Relaxed structures: AuBi2As

In AuBi2As, one As atom in 7 was replaced by Ge or Pb. All runs used one cell of 28 atoms, in which the atoms and the lattice relaxed.

AuBi2As (R3m), relaxed in r2SCAN:
{"group": "R3m", "cell": {"a": 4.049, "c": 22.257}, "sites": [["As", "3a", 0, 0, 0.8315], ["Au", "3a", 0, 0, 0.0004], ["Bi", "3a", 0, 0, 0.2488], ["Bi", "3a", 0, 0, 0.4157]]}

AuBi2As (R3m), relaxed in PBEsol:
{"group": "R3m", "cell": {"a": 4.012, "c": 22.072}, "sites": [["As", "3a", 0, 0, 0.1682], ["Au", "3a", 0, 0, 0], ["Bi", "3a", 0, 0, 0.5846], ["Bi", "3a", 0, 0, 0.7508]]}

AuBi2As (R3m), relaxed in HSE06:
{"group": "R3m", "cell": {"a": 4.031, "c": 22.264}, "sites": [["As", "3a", 0, 0, 0.1681], ["Au", "3a", 0, 0, 0.9998], ["Bi", "3a", 0, 0, 0.5838], ["Bi", "3a", 0, 0, 0.7518]]}

AuBi2As (R3m), relaxed in HISS:
{"group": "R3m", "cell": {"a": 4.021, "c": 22.204}, "sites": [["As", "3a", 0, 0, 0.8318], ["Au", "3a", 0, 0, 0.0003], ["Bi", "3a", 0, 0, 0.2479], ["Bi", "3a", 0, 0, 0.4164]]}

Ge substituting for As in AuBi2As (R3m), 1 in 7, relaxed in r2SCAN:
{"group": "R3", "cell": {"a": 10.74, "c": 22.155}, "sites": [["As", "9b", 0.0455, 0.236, 0.64], ["As", "9b", 0.1442, 0.7132, 0.9743], ["Au", "3a", 0, 0, 0.1418], ["Au", "9b", 0.0465, 0.2361, 0.8102], ["Au", "9b", 0.1369, 0.7104, 0.1437], ["Bi", "3a", 0, 0, 0.3926], ["Bi", "3a", 0, 0, 0.5573], ["Bi", "9b", 0.0442, 0.235, 0.2245], ["Bi", "9b", 0.0497, 0.2433, 0.0577], ["Bi", "9b", 0.143, 0.711, 0.3912], ["Bi", "9b", 0.1446, 0.7142, 0.5595], ["Ge", "3a", 0, 0, 0.9799]]}

Ge substituting for As in AuBi2As (R3m), 1 in 7, relaxed in PBEsol:
{"group": "R3", "cell": {"a": 10.636, "c": 21.985}, "sites": [["As", "9b", 0.0458, 0.8106, 0.6921], ["As", "9b", 0.1423, 0.4306, 0.0269], ["Au", "3a", 0, 0, 0.8599], ["Au", "9b", 0.0433, 0.8031, 0.5232], ["Au", "9b", 0.1436, 0.4311, 0.8568], ["Bi", "3a", 0, 0, 0.4429], ["Bi", "3a", 0, 0, 0.6062], ["Bi", "9b", 0.0444, 0.8097, 0.2753], ["Bi", "9b", 0.0462, 0.8108, 0.1073], ["Bi", "9b", 0.1381, 0.4216, 0.6079], ["Bi", "9b", 0.1435, 0.4323, 0.4427], ["Ge", "3a", 0, 0, 0.0194]]}

Ge substituting for As in AuBi2As (R3m), 1 in 7, relaxed in HSE06:
{"group": "R3", "cell": {"a": 10.697, "c": 22.163}, "sites": [["As", "9b", 0.046, 0.8116, 0.6922], ["As", "9b", 0.1423, 0.4313, 0.0274], ["Au", "3a", 0, 0, 0.8607], ["Au", "9b", 0.0403, 0.7992, 0.5229], ["Au", "9b", 0.1445, 0.4327, 0.8564], ["Bi", "3a", 0, 0, 0.4429], ["Bi", "3a", 0, 0, 0.6077], ["Bi", "9b", 0.0421, 0.8103, 0.2768], ["Bi", "9b", 0.0471, 0.8118, 0.1062], ["Bi", "9b", 0.1352, 0.4174, 0.6088], ["Bi", "9b", 0.1432, 0.4344, 0.4422], ["Ge", "3a", 0, 0, 0.015]]}

Pb substituting for As in AuBi2As (R3m), 1 in 7, relaxed in r2SCAN:
{"group": "R3", "cell": {"a": 10.847, "c": 22.183}, "sites": [["As", "9b", 0.0406, 0.2328, 0.6395], ["As", "9b", 0.1432, 0.7113, 0.9721], ["Au", "3a", 0, 0, 0.135], ["Au", "9b", 0.0463, 0.2272, 0.8121], ["Au", "9b", 0.1391, 0.7051, 0.1431], ["Bi", "3a", 0, 0, 0.3913], ["Bi", "3a", 0, 0, 0.5589], ["Bi", "9b", 0.0388, 0.2269, 0.2233], ["Bi", "9b", 0.0543, 0.2706, 0.064], ["Bi", "9b", 0.1348, 0.717, 0.5568], ["Bi", "9b", 0.1427, 0.7061, 0.389], ["Pb", "3a", 0, 0, 0.9901]]}

Pb substituting for As in AuBi2As (R3m), 1 in 7, relaxed in PBEsol:
{"group": "R3", "cell": {"a": 10.735, "c": 22.004}, "sites": [["As", "9b", 0.0443, 0.8097, 0.6937], ["As", "9b", 0.1399, 0.4336, 0.0272], ["Au", "3a", 0, 0, 0.8673], ["Au", "9b", 0.0408, 0.8075, 0.5238], ["Au", "9b", 0.1535, 0.4423, 0.8545], ["Bi", "3a", 0, 0, 0.4416], ["Bi", "3a", 0, 0, 0.6082], ["Bi", "9b", 0.04, 0.8078, 0.2765], ["Bi", "9b", 0.0506, 0.8004, 0.1093], ["Bi", "9b", 0.1159, 0.3977, 0.6027], ["Bi", "9b", 0.1452, 0.439, 0.4443], ["Pb", "3a", 0, 0, 0.0123]]}

Pb substituting for As in AuBi2As (R3m), 1 in 7, relaxed in HSE06:
{"group": "R3", "cell": {"a": 10.807, "c": 22.174}, "sites": [["As", "9b", 0.0445, 0.8101, 0.6942], ["As", "9b", 0.1408, 0.434, 0.0273], ["Au", "3a", 0, 0, 0.8665], ["Au", "9b", 0.0377, 0.8056, 0.5238], ["Au", "9b", 0.1544, 0.4426, 0.8544], ["Bi", "3a", 0, 0, 0.4404], ["Bi", "3a", 0, 0, 0.6094], ["Bi", "9b", 0.0392, 0.8102, 0.2785], ["Bi", "9b", 0.0499, 0.7995, 0.1091], ["Bi", "9b", 0.1149, 0.3944, 0.6026], ["Bi", "9b", 0.1456, 0.4414, 0.4432], ["Pb", "3a", 0, 0, 0.0094]]}

Pb substituting for As in AuBi2As (R3m), 1 in 7, relaxed in HISS:
{"group": "R3", "cell": {"a": 10.781, "c": 22.134}, "sites": [["As", "9b", 0.0447, 0.8105, 0.6945], ["As", "9b", 0.1416, 0.4346, 0.0274], ["Au", "3a", 0, 0, 0.8663], ["Au", "9b", 0.0362, 0.8045, 0.5239], ["Au", "9b", 0.1546, 0.4426, 0.8545], ["Bi", "3a", 0, 0, 0.44], ["Bi", "3a", 0, 0, 0.6092], ["Bi", "9b", 0.0391, 0.8118, 0.2793], ["Bi", "9b", 0.0485, 0.7987, 0.1092], ["Bi", "9b", 0.1146, 0.3935, 0.6022], ["Bi", "9b", 0.1465, 0.4427, 0.4429], ["Pb", "3a", 0, 0, 0.0078]]}
